Triclinic Hg4PNBrCl3 from first principles

Hg4PNBrCl3 was derived from Hg4PNCl4 (Cm; itself made from Hg2PCl2 by substitution) by replacing 25% of the Cl by Br in an ordered pattern.

The geometry is from PBEsol (our DFT code, 420 eV cutoff). Values from the machine-learned potential PET-MAD-S 1.6 follow a separate relaxation.

Computing times, on virtual CPUs of a shared Intel Xeon (Granite Rapids) server
Method | k-points | One run
PBEsol (our DFT code) | 5×5×4 | 4 min on 1 CPU
PET-MAD-S 1.6 | n/a | under 1 s on 1 CPU
One run is the wall time to compute the 10-atom cell from scratch, at fixed geometry with those k-points, plus any analysis of its bands, orbitals and charges, which differs between methods.

A machine-learned potential finds that this structure, once disturbed, distorts and gains at least 20 meV per atom. Spin-orbit coupling is left out of the properties listed below, though the crystal holds Hg. The formation energy's elemental references include the Br2 molecule and orthorhombic P.

The crystal is triclinic (P1). Its primitive cell in POSCAR format:
Hg4PNBrCl3
1.0
-4.1388 -3.7678 0.1122
-4.145 3.7745 0.1104
3.4037 -0.0011 -6.8595
N P Br Cl Hg
1 1 1 3 4
Direct
0.6222 0.6237 0.0726
0.3885 0.3894 0.9467
0.2671 0.7214 0.4835
0.7187 0.2571 0.4794
0.8918 0.885 0.7683
0.0955 0.1005 0.2154
0.5191 0.9964 0.024
0.9918 0.5195 0.0184
0.2811 0.2814 0.592
0.7241 0.7255 0.3997

Band gap (eV): PBEsol gives 0.93
Formation energy (eV/atom): PBEsol gives −0.314, PET-MAD-S 1.6 gives −0.379
Volume per atom (Å³): PBEsol gives 21.14, PET-MAD-S 1.6 gives 21.89
Bulk modulus (GPa): PET-MAD-S 1.6 gives 58

In PBEsol the gap is indirect. Local-orbital PBE in the program SIESTA disagrees on the band gap, giving 1.21 eV.

At 0 K, PET-MAD-S 1.6 finds it unstable, with imaginary vibration in a supercell of 80 atoms (down to 30i cm⁻¹).